Relaxed structures: Ta2WMoP4

One point defect at a time was put into Ta2WMoP4: Ta vacancy (site 1 of 2); Ta vacancy (site 2 of 2). The perfect cell has 24 atoms. Its lattice was held, and the atoms relaxed.

Ta2WMoP4 (Amm2), relaxed in PBEsol:
{"group": "Amm2", "cell": {"a": 3.246, "b": 6.482, "c": 11.262}, "sites": [["Mo", "2a", 0, 0, 0.5011], ["P", "4d", 0, 0.2498, 0.3359], ["P", "4e", 0.5, 0.2499, 0.0805], ["Ta", "2b", 0.5, 0, 0.2491], ["Ta", "2b", 0.5, 0, 0.7493], ["W", "2a", 0, 0, 0.0011]]}

A neutral Ta vacancy (site 1 of 2) in Ta2WMoP4 (Amm2), 24-atom cell, relaxed in r2SCAN:
23
Lattice="-3.275 -6.4882 0 3.275 -3.2441 5.6815 -3.275 3.2441 5.6815" pbc="T T T"
Ta -1.638 -6.488 2.847
Ta -1.616 -3.242 2.832
Ta -1.638 0.022 2.855
P -3.325 -4.851 3.798
P -0.004 -4.861 3.818
P -3.343 -1.651 3.809
P 0.004 -1.628 3.818
Mo -3.264 -6.478 5.654
Mo -0.011 -6.498 5.654
W -3.25 -3.249 5.692
W 0 -3.244 5.678
W 3.25 -3.239 5.692
Mo -3.275 0 5.652
P -4.905 -4.862 6.584
P 1.618 -4.874 6.597
P -4.92 -1.626 6.584
P -1.618 -1.614 6.597
P -1.648 -8.09 6.67
P -1.627 -4.887 6.67
Ta -1.637 -3.266 8.537
Ta -1.659 -0.002 8.514
P -3.225 -4.881 9.48
P 0.068 -1.593 9.49

A neutral Ta vacancy (site 1 of 2) in Ta2WMoP4 (Amm2), 24-atom cell, relaxed in PBEsol:
23
Lattice="-3.2457 -6.4817 0 3.2457 -3.2408 5.6312 -3.2457 3.2408 5.6312" pbc="T T T"
Ta -1.623 -6.482 2.826
Ta -1.605 -3.241 2.809
Ta -1.629 0.009 2.83
P -0.004 -4.856 3.789
P -3.311 -4.834 3.754
P -3.329 -1.666 3.764
P 0.004 -1.626 3.789
Mo -3.236 -6.468 5.602
Mo -0.01 -6.495 5.602
W -3.218 -3.249 5.642
W 0 -3.241 5.635
W 3.218 -3.232 5.642
Mo -3.246 0 5.593
P -4.864 -4.859 6.527
P 1.606 -4.876 6.537
P -4.873 -1.623 6.527
P -1.606 -1.606 6.537
P -1.636 -8.062 6.628
P -1.609 -4.901 6.628
Ta -1.641 0 8.44
Ta -1.617 -3.25 8.461
P -3.181 -4.888 9.385
P 0.084 -1.575 9.395

A neutral Ta vacancy (site 2 of 2) in Ta2WMoP4 (Amm2), 24-atom cell, relaxed in r2SCAN:
23
Lattice="-3.275 -6.4882 0 3.275 -3.2441 5.6815 -3.275 3.2441 5.6815" pbc="T T T"
P -1.627 -4.905 0.996
Ta -1.654 -0.003 2.832
Ta -1.64 -3.266 2.855
P -3.224 -4.884 3.796
P -0.068 -4.894 3.807
P -3.28 -1.612 3.818
P 0.068 -1.594 3.807
W -3.285 -3.253 5.649
W 0 -3.244 5.646
Mo 0.025 -6.493 5.694
Mo -3.275 0 5.682
Mo -0.025 0.005 5.694
P -1.627 -8.117 6.584
P -1.648 -4.859 6.584
P 1.658 -4.852 6.596
P -1.658 -1.636 6.596
P -4.923 -4.827 6.677
Ta -1.638 -6.488 8.536
Ta -1.621 -3.242 8.514
Ta -1.635 0.022 8.537
P -3.326 -4.849 9.478
P 0.005 -1.632 9.5
W -3.265 -6.479 11.33

A neutral Ta vacancy (site 2 of 2) in Ta2WMoP4 (Amm2), 24-atom cell, relaxed in PBEsol:
23
Lattice="-3.2457 -6.4817 0 3.2457 -3.2408 5.6312 -3.2457 3.2408 5.6312" pbc="T T T"
P -1.611 -4.911 1.004
Ta -1.62 -3.249 2.832
Ta -1.636 0 2.807
P -3.179 -4.894 3.751
P -0.084 -4.909 3.762
P -3.251 -1.607 3.789
P 0.084 -1.572 3.762
Mo 0.027 -6.49 5.643
W -3.254 -3.255 5.598
W 0 -3.241 5.587
Mo -3.246 0 5.639
Mo -0.027 0.008 5.643
P -1.617 -8.101 6.527
P -1.629 -4.862 6.527
P 1.64 -4.848 6.535
P -1.64 -1.634 6.535
P -4.881 -4.811 6.635
Ta -1.61 -3.241 8.438
Ta -1.623 -6.482 8.467
Ta -1.626 0.008 8.463
P -3.312 -4.828 9.382
P 0.005 -1.634 9.421
W -3.237 -6.468 11.229
